Relaxed structures: BaSrHf2O6

Biaxial strain was applied to BaSrHf2O6 in the (001) plane. Positive strain is tensile. Indices refer to the conventional cell of the ordered crystal (Amm2). On the cubic axes of the simpler crystal in which Sr and Ba aren't told apart, (001) is of the type {110}. The atoms and the rest of the lattice relaxed, so that the only stress is the imposed one.

BaSrHf2O6 (Amm2), unstable to distortion according to a learned potential, relaxed in LDA (VASP):
{"group": "Amm2", "cell": {"a": 8.179, "b": 5.784, "c": 5.784}, "sites": [["Ba", "2a", 0, 0, 0.9963], ["Hf", "4c", 0.2529, 0, 0.4962], ["O", "2a", 0, 0, 0.4957], ["O", "2b", 0.5, 0, 0.4949], ["O", "8f", 0.256, 0.2498, 0.2457], ["Sr", "2b", 0.5, 0, 0.9977]]}

BaSrHf2O6 (Amm2), -1% biaxial strain in the (001) plane, relaxed in LDA (VASP):
{"group": "Amm2", "cell": {"a": 8.097, "b": 5.726, "c": 5.825}, "sites": [["Ba", "2a", 0, 0, 0.9963], ["Hf", "4c", 0.2527, 0, 0.4963], ["O", "2a", 0, 0, 0.4954], ["O", "2b", 0.5, 0, 0.4944], ["O", "8f", 0.2561, 0.2499, 0.2458], ["Sr", "2b", 0.5, 0, 0.998]]}

BaSrHf2O6 (Amm2), +1% biaxial strain in the (001) plane, relaxed in LDA (VASP):
{"group": "Amm2", "cell": {"a": 8.261, "b": 5.842, "c": 5.744}, "sites": [["Ba", "2a", 0, 0, 0.9962], ["Hf", "4c", 0.2531, 0, 0.4961], ["O", "2a", 0, 0, 0.4959], ["O", "2b", 0.5, 0, 0.4956], ["O", "8f", 0.2559, 0.2499, 0.2458], ["Sr", "2b", 0.5, 0, 0.9967]]}

BaSrHf2O6 (Amm2), +2% biaxial strain in the (001) plane, relaxed in LDA (VASP):
{"group": "Amm2", "cell": {"a": 8.343, "b": 5.9, "c": 5.704}, "sites": [["Ba", "2a", 0, 0, 0.9961], ["Hf", "4c", 0.2533, 0, 0.496], ["O", "2a", 0, 0, 0.4959], ["O", "2b", 0.5, 0, 0.4958], ["O", "8f", 0.2559, 0.2499, 0.2459], ["Sr", "2b", 0.5, 0, 0.9963]]}

BaSrHf2O6 (Amm2), +2% biaxial strain in the (001) plane, other dimensions held, relaxed in LDA (VASP):
{"group": "Amm2", "cell": {"a": 8.343, "b": 5.9, "c": 5.784}, "sites": [["Ba", "2a", 0, 0, 0.9962], ["Hf", "4c", 0.2532, 0, 0.4961], ["O", "2a", 0, 0, 0.4958], ["O", "2b", 0.5, 0, 0.4952], ["O", "8f", 0.2557, 0.2498, 0.2457], ["Sr", "2b", 0.5, 0, 0.9974]]}
